Ca3STe2 (I4/mmm)

Ca3STe2 was modelled from Sr3STe2 (I4/mmm) by replacing Sr by Ca.

How was it computed?
Structure relaxed by PBEsol in the program Quantum ESPRESSO. Also run on that structure: the hybrid HSE06 (VASP).

Computing times, on virtual CPUs of a shared Intel Xeon server
Method | k-points | One run
PBEsol (Quantum ESPRESSO) | 5×5×5 | 2.9 min on 1 CPU
r2SCAN (VASP) | 5×5×5 | not given
SCAN+rVV10 (VASP) | 5×5×5 | not given
MN15 (VASP) | 3×3×3 | not given
HSE06 (VASP) | 3×3×3 | not given
One run is the wall time to compute the 6-atom cell from scratch, at fixed geometry with those k-points, plus any analysis of its bands, orbitals and charges, which differs between methods.

Spin-orbit coupling is left out of the gap, though the crystal holds Te. The formation energy's elemental references include the S8 molecule. A mobility here is the drift mobility that phonons alone allow, with no impurities, defects or alloy disorder; a Hall mobility can be 0.6 to 2 times that. It is from the Boltzmann equation at its own method's geometry, with bands fitted to a separate HSE06 run and spin–orbit coupling added. The phonons and couplings are PBEsol's, as the program for them takes no meta-GGA. The phonons are adjusted to match the speeds of sound and zone-centre vibrations of that method, and PBEsol's permittivity is lowered by a rule tuned to measured ones. In tests with r2SCAN the mobility was 0.7 to 1.2 times the highest measured one for the purest crystals (Si, Ge, GaAs and InP). Across 33 crystals this ratio was typically 1.3, as it was with PBEsol, and between 0.8 and 5 in four cases out of five. A change of under about 10% can be numerical. For electrons, two kinds of valley lie so close in energy that HSE06's usual error could change the mobility greatly.

Where are the atoms?
data_Ca3STe2
_symmetry_space_group_name_H-M 'I4/mmm'
_symmetry_Int_Tables_number 139
_cell_length_a 4.325
_cell_length_b 4.325
_cell_length_c 18.17
_cell_angle_alpha 90
_cell_angle_beta 90
_cell_angle_gamma 90
loop_
_atom_site_label
_atom_site_fract_x
_atom_site_fract_y
_atom_site_fract_z
S1 0 0 0.5
Ca1 0 0 0
Ca2 0 0 0.3458
Te1 0 0 0.1685

What is known of its stability?
At 0 K, PBEsol finds no imaginary vibration at the zone centre.

What does the calculation predict?
Property | PBEsol | HSE06
Band gap (eV) | 1.34 | 2.30
Formation energy (eV/atom) | −1.780 | n/a
Volume per atom (Å³) | 28.32 | n/a
Electron mobility at 300 K (mean over directions), in cm²/(V s) | 62.2 | n/a

In PBEsol the gap is indirect; the valence edge is mainly Te p; the conduction edge is mainly Ca d. MN15 typically makes a semiconductor's gap 1.1 eV too wide. The hybrid MN15 in the program VASP disagrees on the band gap, giving 3.65 eV.